Relaxed structures: Ti2NbN3

A uniaxial stress strained Ti2NbN3 along [100]. Positive strain is tensile. Indices refer to the conventional cell of the ordered crystal (Immm). On the cubic axes of the simpler crystal in which Ti and Nb aren't told apart, [100] is of the type <110>. The atoms and the rest of the lattice relaxed, so that the only stress is the imposed one.

Ti2NbN3 (Immm), -1.5% uniaxial strain along [100], relaxed in PBE (VASP):
{"group": "Immm", "cell": {"a": 2.995, "b": 4.318, "c": 9.227}, "sites": [["N", "2b", 0, 0.5, 0.5], ["N", "4j", 0, 0.5, 0.1744], ["Nb", "2c", 0, 0, 0.5], ["Ti", "4i", 0, 0, 0.1647]]}

Ti2NbN3 (Immm), -0.75% uniaxial strain along [100], relaxed in PBE (VASP):
{"group": "Immm", "cell": {"a": 3.018, "b": 4.315, "c": 9.194}, "sites": [["N", "2b", 0, 0.5, 0.5], ["N", "4j", 0, 0.5, 0.1742], ["Nb", "2c", 0, 0, 0.5], ["Ti", "4i", 0, 0, 0.165]]}

Ti2NbN3 (Immm), +0.75% uniaxial strain along [100], relaxed in PBE (VASP):
{"group": "Immm", "cell": {"a": 3.063, "b": 4.308, "c": 9.13}, "sites": [["N", "2b", 0, 0.5, 0.5], ["N", "4j", 0, 0.5, 0.1737], ["Nb", "2c", 0, 0, 0.5], ["Ti", "4i", 0, 0, 0.1655]]}

Ti2NbN3 (Immm), +1.5% uniaxial strain along [100], relaxed in PBE (VASP):
{"group": "Immm", "cell": {"a": 3.086, "b": 4.304, "c": 9.101}, "sites": [["N", "2b", 0, 0.5, 0.5], ["N", "4j", 0, 0.5, 0.1735], ["Nb", "2c", 0, 0, 0.5], ["Ti", "4i", 0, 0, 0.1656]]}

Ti2NbN3 (Immm), +1.5% uniaxial strain along [100], other dimensions held, relaxed in PBE (VASP):
{"group": "Immm", "cell": {"a": 3.086, "b": 4.311, "c": 9.161}, "sites": [["N", "2b", 0, 0.5, 0.5], ["N", "4j", 0, 0.5, 0.1735], ["Nb", "2c", 0, 0, 0.5], ["Ti", "4i", 0, 0, 0.1657]]}
